Crystal record: La2TiMoN4 (P-6m2)

The starting structure is that of ScTaN2 (P6_3/mmc), with Ta replaced by equal parts of Ti and Mo and Sc replaced by La in one ordered arrangement.

VASP relaxed the cell in PBEsol, with PBE PAW potentials (N, Ti_sv, Mo_sv, La), a 520 eV cutoff, Gaussian smearing of 0.1 eV. A copy was also relaxed with the machine-learned potential PET-MAD-S 1.6, LAK (VASP) and PBE (Quantum ESPRESSO).

Computing times, on virtual CPUs of a shared server
Method | k-points | One run
PBEsol (VASP) | 13×13×3 | not given
PBE (Quantum ESPRESSO) | 13×13×3 | 2.1 min on 4 CPUs
LAK (VASP) | 13×13×3 | not given
PET-MAD-S 1.6 | n/a | under 1 s on 1 CPU
One run is the wall time to compute the 8-atom cell from scratch, at fixed geometry with those k-points, plus any analysis of its bands, orbitals and charges, which differs between methods.

The density of states is a broadened average over interpolated bands, and can be 20% or more from the value at the Fermi level itself.

data_La2TiMoN4
_symmetry_space_group_name_H-M 'P-6m2'
_symmetry_Int_Tables_number 187
_cell_length_a 3.148
_cell_length_b 3.148
_cell_length_c 11.7
_cell_angle_alpha 90
_cell_angle_beta 90
_cell_angle_gamma 120
loop_
_atom_site_label
_atom_site_fract_x
_atom_site_fract_y
_atom_site_fract_z
N1 0.6667 0.3333 0.1016
N2 0.3333 0.6667 0.3982
Ti1 0.3333 0.6667 0
Mo1 0.6667 0.3333 0.5
La1 0 0 0.2404

At 0 K, PET-MAD-S 1.6 finds no imaginary vibration in a supercell of 32 atoms.

Property | Method and value
Formation energy (eV/atom) | PBEsol gives −1.184, PET-MAD-S 1.6 gives −1.167, LAK gives −1.035
Volume per atom (Å³) | PBEsol gives 12.55, PET-MAD-S 1.6 gives 12.88, LAK gives 13.40, PBE gives 13.04
Bulk modulus (GPa) | PET-MAD-S 1.6 gives 188
Density of states at E_F (states/eV per atom) | PBEsol gives 0.26, LAK gives 0.26, PBE gives 0.26

It has no band gap in PBEsol.